Tetragonal LaMnTiSn2 from first principles

LaMnTiSn2 was built from LaMnTiGe2 (I-4m2) by replacing Ge by Sn.

The geometry is from PBEsol (VASP, 500 eV cutoff) under symmetry constraints. Values from the machine-learned potential MACE-MPA-0 follow a separate relaxation.

Computing times, on virtual CPUs of a shared AMD EPYC server
Method | k-points | One run
PBEsol (VASP) | 9×9×9 | not given
r2SCAN (our DFT code) | 9×9×9 | 1.7 min on 1 CPU
MS-PBEl (VASP) | 9×9×9 | not given
MACE-MPA-0 | n/a | under 1 s on 1 CPU
PBEsol+DMFT (w2dynamics) | 8×8×8 | not given
One run is the wall time to compute the 5-atom cell from scratch, at fixed geometry with those k-points, plus any analysis of its bands, orbitals and charges, which differs between methods. DMFT's k-points and times are for primitive cells, which can have fewer atoms, and one run covers its bands and all the iterations of its loop.

The formation energy's elemental references include antiferromagnetic fcc Mn. Bulk LaMnTiSn2 was computed with parallel spins. At its relaxed geometry under PBEsol, one antiparallel start ends within 15 meV per magnetic atom, so the true order is left open.

The crystal is tetragonal (I-4m2). Its primitive cell in extended XYZ format, in Å:
5
Lattice="0 -4.2926 0 -4.2926 0 0 2.1463 -2.1463 -6.1516" pbc="T T T"
Ti 0 -2.146 -3.076
Mn -2.146 -4.293 -3.076
Sn -2.146 -2.146 -1.433
Sn 0 -4.293 -4.718
La 0 0 0

Formation energy (eV/atom): MACE-MPA-0 gives −0.389
Volume per atom (Å³): MACE-MPA-0 gives 23.60
Bulk modulus (GPa): MACE-MPA-0 gives 65

The hybrid HSE06 in our DFT code has no result, as its electronic state failed the program's own checks. Dynamical mean-field theory (PBEsol+DMFT in w2dynamics; U = 6 eV and J = 0.76 eV on Mn d; U = 3.7 eV and J = 0.57 eV on Ti d; no 4f states) describes the paramagnet at 600 K. Such results depend on U and J. The paramagnet is a bad metal, in which d electrons of Mn scatter too strongly to form quasiparticles, so it has no mass enhancement. It has unscreened d moments of up to 3.1 μB.

At 0 K, LDA in our DFT code finds it unstable against strain, though r2SCAN in our DFT code finds no imaginary vibration at the zone centre.